Relaxed structures: Au

The outermost plane of Au on both faces of a (111) film of Au was replaced by Al, Ti or W. The film has 14 atoms in its cell. They relaxed, at the in-plane lattice that an earlier step gave it.

A (111) film of Au, about 13 Å thick, relaxed in PBEsol (VASP):
14
Lattice="4.5822 0 0 -2.2911 3.9683 0 0 0 25.1595" pbc="T T F"
Au 0 2.646 6.719
Au 2.291 1.323 7.315
Au 0 0 8.171
Au 0 2.646 9.401
Au 2.291 1.323 10.234
Au 0 0 11.122
Au 0 2.646 12.13
Au 2.291 1.323 13.029
Au 0 0 14.038
Au 0 2.646 14.926
Au 2.291 1.323 15.759
Au 0 0 16.989
Au 0 2.646 17.845
Au 2.291 1.323 18.44

A (111) film of Au, about 13 Å thick, with Al for the outermost Au, relaxed in PBEsol (VASP):
14
Lattice="4.5822 0 0 -2.2911 3.9683 0 0 0 24.7213" pbc="T T F"
Au 2.291 1.323 6.813
Al 0 2.646 6.763
Au 0 0 7.798
Au 0 2.646 9.241
Au 2.291 1.323 9.889
Au 0 0 10.887
Au 0 2.646 12.012
Au 2.291 1.323 12.709
Au 0 0 13.834
Au 0 2.646 14.832
Au 2.291 1.323 15.48
Au 0 0 16.923
Au 0 2.646 17.908
Al 2.291 1.323 17.958

A (111) film of Au, about 13 Å thick, with Ti for the outermost Au, relaxed in PBEsol (VASP):
14
Lattice="4.5822 0 0 -2.2911 3.9683 0 0 0 24.7213" pbc="T T F"
Ti 0 2.646 6.665
Au 2.291 1.323 6.847
Au 0 0 7.773
Au 0 2.646 9.164
Au 2.291 1.323 9.96
Au 0 0 10.885
Au 0 2.646 11.937
Au 2.291 1.323 12.784
Au 0 0 13.836
Au 0 2.646 14.762
Au 2.291 1.323 15.557
Au 0 0 16.948
Au 0 2.646 17.874
Ti 2.291 1.323 18.057

A (111) film of Au, about 13 Å thick, with W for the outermost Au, relaxed in PBEsol (VASP):
14
Lattice="4.5822 0 0 -2.2911 3.9683 0 0 0 24.7213" pbc="T T F"
Au 0 0 6.335
Au 2.291 1.323 6.364
W 0 2.646 6.817
Au 0 2.646 9.269
Au 2.291 1.323 9.889
Au 0 0 10.844
Au 0 2.646 12.003
Au 2.291 1.323 12.719
Au 0 0 13.877
Au 0 2.646 14.832
Au 2.291 1.323 15.452
W 2.291 1.323 17.904
Au 0 0 18.387
Au 0 2.646 18.358
